Orthorhombic TaNb3Si2Ge2 from first principles

TaNb3Si2Ge2 was derived from Ta2SiGe (Pmm2; itself made from TiSi by substitution) by replacing 75% of the Ta by Nb in an ordered pattern.

How was it computed?
Structure relaxed by r2SCAN in our DFT code. Relaxed separately: PBEsol (our DFT code) and the machine-learned potential PET-OMAD-S.

Computing times, on virtual CPUs of a shared Intel Xeon (Granite Rapids) server
Method | k-points | One run
r2SCAN (our DFT code) | 8×8×8 | 3.1 min on 2 CPUs
r2SCAN (VASP) | 8×8×8 | not given
PBEsol (our DFT code) | 8×8×8 | 2 min on 1 CPU
TPSS (VASP) | 8×8×8 | not given
PET-OMAD-S | n/a | under 1 s on 1 CPU
One run is the wall time to compute the 8-atom cell from scratch, at fixed geometry with those k-points, plus any analysis of its bands, orbitals and charges, which differs between methods.

The density of states is a broadened average over interpolated bands, and can be 20% or more from the value at the Fermi level itself.

Where are the atoms?
The crystal is orthorhombic (Fmm2). Its primitive cell in JSON:
{"lattice_angstrom": [[4.0167, 3.3016, 0.0], [-4.0167, 3.3016, 0.0], [0.0, -3.3016, 4.9637]], "species": ["Si", "Si", "Ge", "Ge", "Nb", "Nb", "Nb", "Ta"], "fractional": [[0.4411, 0.9411, 0.8821], [0.9411, 0.4411, 0.8821], [0.9418, 0.4406, 0.3825], [0.4406, 0.9418, 0.3825], [0.5068, 0.5068, 0.0136], [0.0093, 0.0093, 0.5198], [0.5104, 0.5104, 0.5198], [0.0058, 0.0058, 0.0117]]}

What is known of its stability?
At 0 K, PET-OMAD-S finds it unstable, with imaginary vibration in a supercell of 64 atoms (down to 42i cm⁻¹).

What does the calculation predict?
Property | Method and value
Formation energy (eV/atom) | r2SCAN gives −0.266, PBEsol gives −0.343, PET-OMAD-S gives −0.357
Volume per atom (Å³) | r2SCAN gives 16.46, PBEsol gives 16.12, PET-OMAD-S gives 16.19
Bulk modulus (GPa) | PET-OMAD-S gives 164
Density of states within 0.4 eV of E_F (states/eV per atom) | r2SCAN gives 0.43, PBEsol gives 0.44

It has no band gap in r2SCAN.